Relaxed structures: RuSi

The amount of Al in RuSi was varied, by putting it in place of one Ru atom in cells of 32, 16 and 8 atoms. In each cell the atoms and the lattice relaxed.

Al substituting for Ru in RuSi (P213), 6.25% Al, relaxed in PBEsol (VASP):
{"group": "R3", "cell": {"a": 13.228, "c": 8.184}, "sites": [["Al", "3a", 0, 0, 0.4087], ["Ru", "9b", 0.044, 0.7027, 0.2028], ["Ru", "9b", 0.0471, 0.2011, 0.2039], ["Ru", "9b", 0.1278, 0.0038, 0.873], ["Ru", "9b", 0.1639, 0.3355, 0.7138], ["Ru", "9b", 0.1695, 0.4643, 0.2023], ["Si", "3a", 0, 0, 0.0905], ["Si", "9b", 0.0195, 0.3866, 0.6393], ["Si", "9b", 0.0242, 0.8812, 0.6492], ["Si", "9b", 0.0281, 0.8085, 0.971], ["Si", "9b", 0.1658, 0.3338, 0.4181], ["Si", "9b", 0.1875, 0.722, 0.9603]]}

Al substituting for Ru in RuSi (P213), 12.5% Al, relaxed in PBEsol (VASP):
{"group": "R3", "cell": {"a": 6.611, "c": 16.41}, "sites": [["Al", "3a", 0, 0, 0.575], ["Ru", "3a", 0, 0, 0.0659], ["Ru", "9b", 0.0081, 0.2626, 0.3081], ["Ru", "9b", 0.0904, 0.3847, 0.4774], ["Si", "3a", 0, 0, 0.4168], ["Si", "3a", 0, 0, 0.9164], ["Si", "9b", 0.0285, 0.7716, 0.1902], ["Si", "9b", 0.048, 0.7684, 0.6996]]}

Al substituting for Ru in RuSi (P213), 25% Al, relaxed in PBEsol (VASP):
{"group": "R3", "cell": {"a": 6.596, "c": 8.282}, "sites": [["Al", "3a", 0, 0, 0.642], ["Ru", "9b", 0.0244, 0.7446, 0.1178], ["Si", "3a", 0, 0, 0.3296], ["Si", "9b", 0.0981, 0.4022, 0.5583]]}
